Orthorhombic AuSn2Bi2 from first principles

AuSn2Bi2 was modelled from AuSn2Sb2 (C222; itself made from AuSn4 by substitution) by replacing Sb by Bi.

How was it computed?
Our DFT code relaxed the cell in r2SCAN, with our DFT code's soft PAW datasets, plane waves to 500 eV, Gaussian smearing of 0.1 eV. A copy was also relaxed with PBEsol (our DFT code), the machine-learned potential SevenNet-l3i5 and r2SCAN+D3(BJ) (our DFT code).

Computing times, on virtual CPUs of a shared Intel Xeon (Granite Rapids) server
Method | k-points | One run
r2SCAN (our DFT code) | 6×6×5 | 4.1 min on 2 CPUs
r2SCAN (VASP) | 6×6×5 | not given
PBEsol (our DFT code) | 6×6×5 | 4.3 min on 1 CPU
r2SCAN+D3(BJ) (our DFT code) | 6×6×5 | 2 min on 2 CPUs
SevenNet-l3i5 | n/a | under 1 s on 1 CPU
One run is the wall time to compute the 10-atom cell from scratch, at fixed geometry with those k-points, plus any analysis of its bands, orbitals and charges, which differs between methods.

A machine-learned potential finds that this structure, once disturbed, distorts and gains at least 15 meV per atom. The density of states is a broadened average over interpolated bands, and can be 20% or more from the value at the Fermi level itself.

Where are the atoms?
The crystal is orthorhombic (C222). Its primitive cell in POSCAR format:
AuSn2Bi2
1.0
3.2981 0 6.3032
3.2981 0 -6.3032
0 6.7283 0
Sn Bi Au
4 4 2
Direct
0.9627 0.6981 0.6649
0.6981 0.9627 0.3351
0.3019 0.0373 0.3351
0.0373 0.3019 0.6649
0.4568 0.1964 0.8281
0.5432 0.8036 0.8281
0.8036 0.5432 0.1719
0.1964 0.4568 0.1719
0 0 0
0.5 0.5 0.5

What is known of its stability?
At 0 K, SevenNet-l3i5 finds a vibration that is very soft or unstable. In r2SCAN it is unstable against its elements.

What does the calculation predict?
Method | Formation energy (eV/atom) | Volume per atom (Å³) | Density of states at E_F (states/eV per atom)
r2SCAN | 0.097 | 27.97 | 0.51
PBEsol | −0.029 | 27.13 | 0.51
SevenNet-l3i5 | −0.031 | 28.26 | n/a
r2SCAN+D3(BJ) | n/a | 27.38 | 0.50

It has no band gap in r2SCAN, and the states at the Fermi level are mainly Bi p and Sn p.